Relaxed structures: CoNiSi4

Biaxial strain was applied to CoNiSi4 in the (10-10) plane. Positive strain is tensile. Indices refer to the conventional cell of the ordered crystal (R-3m). On the cubic axes of the simpler crystal in which Co and Ni aren't told apart, (10-10) is of the type {211}. The atoms and the rest of the lattice relaxed, so that the only stress is the imposed one.

CoNiSi4 (R-3m), relaxed in PBEsol (VASP):
{"group": "R-3m", "cell": {"a": 3.768, "c": 37.071}, "sites": [["Co", "6c", 0, 0, 0.1247], ["Ni", "6c", 0, 0, 0.3746], ["Si", "6c", 0, 0, 0.0641], ["Si", "6c", 0, 0, 0.1869], ["Si", "6c", 0, 0, 0.3121], ["Si", "6c", 0, 0, 0.4392]]}

CoNiSi4 (R-3m), -2% biaxial strain in the (10-10) plane, relaxed in PBEsol (VASP):
{"group": "C2/m", "cell": {"a": 6.638, "b": 3.693, "c": 12.283, "beta": 99.67}, "sites": [["Co", "4i", 0.1255, 0, 0.3741], ["Ni", "4i", 0.124, 0.5, 0.876], ["Si", "4i", 0.0623, 0.5, 0.6817], ["Si", "4i", 0.067, 0, 0.191], ["Si", "4i", 0.1846, 0, 0.5618], ["Si", "4i", 0.1866, 0.5, 0.0648]]}

CoNiSi4 (R-3m), -1% biaxial strain in the (10-10) plane, relaxed in PBEsol (VASP):
{"group": "C2/m", "cell": {"a": 6.582, "b": 3.731, "c": 12.413, "beta": 99.79}, "sites": [["Co", "4i", 0.1251, 0, 0.374], ["Ni", "4i", 0.1247, 0.5, 0.876], ["Si", "4i", 0.0615, 0.5, 0.6821], ["Si", "4i", 0.0654, 0, 0.1916], ["Si", "4i", 0.1858, 0, 0.5613], ["Si", "4i", 0.1873, 0.5, 0.0643]]}

CoNiSi4 (R-3m), +1% biaxial strain in the (10-10) plane, relaxed in PBEsol (VASP):
{"group": "C2/m", "cell": {"a": 6.475, "b": 3.806, "c": 12.68, "beta": 100.19}, "sites": [["Co", "4i", 0.1243, 0, 0.374], ["Ni", "4i", 0.1259, 0.5, 0.8761], ["Si", "4i", 0.0602, 0.5, 0.683], ["Si", "4i", 0.0628, 0, 0.1928], ["Si", "4i", 0.1879, 0, 0.5601], ["Si", "4i", 0.1886, 0.5, 0.0632]]}

CoNiSi4 (R-3m), +2% biaxial strain in the (10-10) plane, relaxed in PBEsol (VASP):
{"group": "C2/m", "cell": {"a": 6.423, "b": 3.844, "c": 12.813, "beta": 100.41}, "sites": [["Co", "4i", 0.124, 0, 0.3741], ["Ni", "4i", 0.1264, 0.5, 0.876], ["Si", "4i", 0.0595, 0.5, 0.6835], ["Si", "4i", 0.0615, 0, 0.1936], ["Si", "4i", 0.189, 0, 0.5595], ["Si", "4i", 0.1892, 0.5, 0.0625]]}

CoNiSi4 (R-3m), +2% biaxial strain in the (10-10) plane, other dimensions held, relaxed in PBEsol (VASP):
{"group": "C2/m", "cell": {"a": 6.527, "b": 3.844, "c": 12.79, "beta": 99.79}, "sites": [["Co", "4i", 0.1245, 0, 0.3741], ["Ni", "4i", 0.1257, 0.5, 0.876], ["Si", "4i", 0.0593, 0.5, 0.6827], ["Si", "4i", 0.0626, 0, 0.1931], ["Si", "4i", 0.1883, 0, 0.56], ["Si", "4i", 0.1892, 0.5, 0.0632]]}
